Relaxed structures: Ni2GeSi

Biaxial strain was applied to Ni2GeSi in the (001) plane. Positive strain is tensile. Indices refer to the conventional cell of the ordered crystal (Pmc21). The atoms and the rest of the lattice relaxed, so that the only stress is the imposed one.

Ni2GeSi (Pmc21), -3% biaxial strain in the (001) plane, relaxed in LDA (GPAW):
{"group": "Pmc2_1", "cell": {"a": 3.293, "b": 5.411, "c": 5.329}, "sites": [["Ge", "2a", 0, 0.3373, 0.1832], ["Ni", "2a", 0, 0.0623, 0.5099], ["Ni", "2b", 0.5, 0.4308, 0.493], ["Si", "2b", 0.5, 0.1621, 0.814]]}

Ni2GeSi (Pmc21), -1.5% biaxial strain in the (001) plane, relaxed in LDA (GPAW):
{"group": "Pmc2_1", "cell": {"a": 3.344, "b": 5.495, "c": 5.229}, "sites": [["Ge", "2a", 0, 0.338, 0.1831], ["Ni", "2a", 0, 0.0606, 0.5099], ["Ni", "2b", 0.5, 0.4328, 0.4936], ["Si", "2b", 0.5, 0.1606, 0.8134]]}

Ni2GeSi (Pmc21), +1.5% biaxial strain in the (001) plane, relaxed in LDA (GPAW):
{"group": "Pmc2_1", "cell": {"a": 3.446, "b": 5.662, "c": 5.067}, "sites": [["Ge", "2a", 0, 0.339, 0.1846], ["Ni", "2a", 0, 0.056, 0.5096], ["Ni", "2b", 0.5, 0.4381, 0.4952], ["Si", "2b", 0.5, 0.1581, 0.8106]]}

Ni2GeSi (Pmc21), +3% biaxial strain in the (001) plane, relaxed in LDA (GPAW):
{"group": "Pmc2_1", "cell": {"a": 3.497, "b": 5.746, "c": 4.998}, "sites": [["Ge", "2a", 0, 0.3393, 0.1865], ["Ni", "2a", 0, 0.0528, 0.5094], ["Ni", "2b", 0.5, 0.4416, 0.4958], ["Si", "2b", 0.5, 0.1572, 0.8082]]}

Ni2GeSi (Pmc21), +3% biaxial strain in the (001) plane, other dimensions held, relaxed in LDA (GPAW):
{"group": "Pmc2_1", "cell": {"a": 3.497, "b": 5.746, "c": 5.132}, "sites": [["Ge", "2a", 0, 0.3386, 0.1878], ["Ni", "2a", 0, 0.0532, 0.5078], ["Ni", "2b", 0.5, 0.4408, 0.497], ["Si", "2b", 0.5, 0.1586, 0.8074]]}
